Relaxed structures: HgPb2Sn

Films of HgPb2Sn with (010) faces were cut to different thicknesses. Each has the bulk's composition, and bare surfaces. Indices refer to the conventional cell of the ordered crystal (Cm). On the hexagonal axes of the simpler crystal in which Hg and Pb aren't told apart, (010) is of the type {11-20}. The in-plane lattice was held at the bulk's, and all atoms relaxed.

The (010) surface of HgPb2Sn (Cm), 3.4 Å film, relaxed in PBEsol:
8
Lattice="10.7842 0.0012 0 -0.9431 5.9837 0 0 0 14.7052" pbc="T T F"
Pb 7.305 4.492 6.418
Pb 4.523 5.972 6.505
Sn 10.162 3.344 7.124
Hg 2.141 4.146 7.179
Hg 2.613 1.154 7.526
Sn 10.633 0.352 7.581
Pb 4.995 2.98 8.2
Pb 7.777 1.5 8.287

The (010) surface of HgPb2Sn (Cm), 5.1 Å film, relaxed in PBEsol:
12
Lattice="10.7842 0.0012 0 -0.9431 5.9837 0 0 0 16.4103" pbc="T T F"
Pb 5.093 0.217 6.596
Hg 2.463 1.708 6.606
Pb 7.622 4.378 6.566
Sn -0.313 2.6 6.672
Pb 7.784 1.392 8.205
Pb 4.966 3.234 8.205
Hg 1.801 4.585 8.205
Sn 9.847 5.901 8.205
Sn -0.313 2.6 9.738
Pb 5.093 0.217 9.815
Hg 2.463 1.708 9.804
Pb 7.622 4.378 9.845

The (010) surface of HgPb2Sn (Cm), 6.8 Å film, relaxed in PBEsol:
16
Lattice="10.7842 0.0012 0 -0.9431 5.9837 0 0 0 18.1155" pbc="T T F"
Pb 5.235 0.212 6.734
Pb 7.488 4.491 6.715
Sn -0.336 2.81 6.927
Hg 2.412 1.47 7.36
Hg 1.96 4.483 7.482
Pb 7.855 1.487 8.129
Pb 4.816 3.222 8.17
Sn -0.85 5.764 8.184
Pb 5.287 0.23 9.945
Sn -0.378 2.772 9.932
Pb 7.384 4.478 9.987
Hg 2.432 1.491 10.634
Hg 1.94 4.462 10.756
Sn -0.807 5.802 11.189
Pb 7.959 1.499 11.401
Pb 4.763 3.204 11.382
